Tetragonal NbMoRhAl from first principles

NbMoRhAl was built from NbRuRhAl (P4mm; itself made from RuAl by substitution) by replacing Ru by Mo.

Method
r2SCAN: meta-GGA DFT, gave the structure
PBEsol: plane-wave DFT, relaxed for itself

Computing times, on virtual CPUs of a shared Intel Xeon (Granite Rapids) server
Method | k-points | One run
r2SCAN | 13×13×6 | 93 s on 1 CPU
PBEsol | 13×13×6 | 64 s on 1 CPU
r2SCAN+SOC | 13×13×6 | 7.3 min on 1 CPU
One run is the wall time to compute the 4-atom cell from scratch, at fixed geometry with those k-points, plus any analysis of its bands, orbitals and charges, which differs between methods.

The plasma energy is the unscreened one, from the bands' slopes on the Fermi surface, which was sampled on a fine grid of its own, and not on the k-mesh. It is not the plasmon's energy, which is shifted by transitions between bands. Among metals that have been measured, Drude fits to optical data mostly come within 10% of such values for simple and noble metals. They are up to about 40% lower for transition metals and their compounds, and lower still for strongly correlated ones. The mean over directions is a root mean square. The product ρλ of resistivity and mean free path follows from the Fermi surface alone, which was sampled on a fine grid of its own, and not on the k-mesh. It assumes one mean free path λ for all electrons, and gives neither ρ nor λ by itself. The smaller it is, the less resistivity a thin film's or wire's surfaces add. As a guide to real films it is rough: among metals that have been measured, fits to resistivity against thickness match it for some, and are larger for most, at times tenfold. The mean over directions is a harmonic one, and can be far from the value in any one direction: here the values in the basal plane and along c differ by a factor of up to 1.7.

Structure
The crystal is tetragonal (P4mm). Its primitive cell in POSCAR format:
NbMoRhAl
1.0
3.179 0 0
0 3.179 0
0 0 6.1029
Al Nb Mo Rh
1 1 1 1
Direct
0 0 0.0025
0 0 0.5083
0.5 0.5 0.7523
0.5 0.5 0.2369

Stability
At 0 K, PBEsol finds it unstable against strain.

Properties
Property | r2SCAN | PBEsol
Formation energy (eV/atom) | −0.396 | −0.354
Volume per atom (Å³) | 15.42 | 15.17
Drude plasma energy (mean over directions), in eV | 4.20 | 4.21
Resistivity times mean free path, ρλ (mean over directions), in 10⁻¹⁶ Ω m² | 10.2 | 10.0

It has no band gap in r2SCAN, and the states at the Fermi level are mainly Mo d and Nb d.